Relaxed structures: HfZrTi2O8

A uniaxial stress strained HfZrTi2O8 along [001]. Positive strain is tensile. Indices refer to the conventional cell of the ordered crystal (C2/m). The atoms and the rest of the lattice relaxed, so that the only stress is the imposed one.

HfZrTi2O8 (C2/m), unstable to distortion according to a learned potential, relaxed in PBE (Quantum ESPRESSO):
{"group": "C2/m", "cell": {"a": 9.5, "b": 6.241, "c": 4.751, "beta": 90.56}, "sites": [["Hf", "2a", 0, 0, 0], ["O", "4i", 0.1567, 0, 0.6881], ["O", "4i", 0.1568, 0.5, 0.6846], ["O", "8j", 0.1024, 0.2482, 0.2047], ["Ti", "4f", 0.25, 0.25, 0.5], ["Zr", "2b", 0, 0.5, 0]]}

HfZrTi2O8 (C2/m), -0.75% uniaxial strain along [001], relaxed in PBE (Quantum ESPRESSO):
{"group": "C2/m", "cell": {"a": 9.542, "b": 6.247, "c": 4.715, "beta": 90.57}, "sites": [["Hf", "2a", 0, 0, 0], ["O", "4i", 0.1575, 0, 0.6896], ["O", "4i", 0.1576, 0.5, 0.6862], ["O", "8j", 0.1018, 0.2482, 0.2062], ["Ti", "4f", 0.25, 0.25, 0.5], ["Zr", "2b", 0, 0.5, 0]]}

HfZrTi2O8 (C2/m), -1.5% uniaxial strain along [001], relaxed in PBE (Quantum ESPRESSO):
{"group": "C2/m", "cell": {"a": 9.583, "b": 6.253, "c": 4.68, "beta": 90.57}, "sites": [["Hf", "2a", 0, 0, 0], ["O", "4i", 0.1585, 0, 0.6918], ["O", "4i", 0.1586, 0.5, 0.6884], ["O", "8j", 0.1008, 0.2482, 0.2082], ["Ti", "4f", 0.25, 0.25, 0.5], ["Zr", "2b", 0, 0.5, 0]]}

HfZrTi2O8 (C2/m), -2.25% uniaxial strain along [001], relaxed in PBE (Quantum ESPRESSO):
{"group": "C2/m", "cell": {"a": 9.625, "b": 6.258, "c": 4.644, "beta": 90.58}, "sites": [["Hf", "2a", 0, 0, 0], ["O", "4i", 0.1595, 0, 0.6941], ["O", "4i", 0.1596, 0.5, 0.6906], ["O", "8j", 0.0998, 0.2482, 0.2103], ["Ti", "4f", 0.25, 0.25, 0.5], ["Zr", "2b", 0, 0.5, 0]]}

HfZrTi2O8 (C2/m), -2.25% uniaxial strain along [001], other dimensions held, relaxed in PBE (Quantum ESPRESSO):
{"group": "C2/m", "cell": {"a": 9.5, "b": 6.241, "c": 4.644, "beta": 90.55}, "sites": [["Hf", "2a", 0, 0, 0], ["O", "4i", 0.159, 0.5, 0.6897], ["O", "4i", 0.159, 0, 0.6932], ["O", "8j", 0.1004, 0.2482, 0.2098], ["Ti", "4f", 0.25, 0.25, 0.5], ["Zr", "2b", 0, 0.5, 0]]}
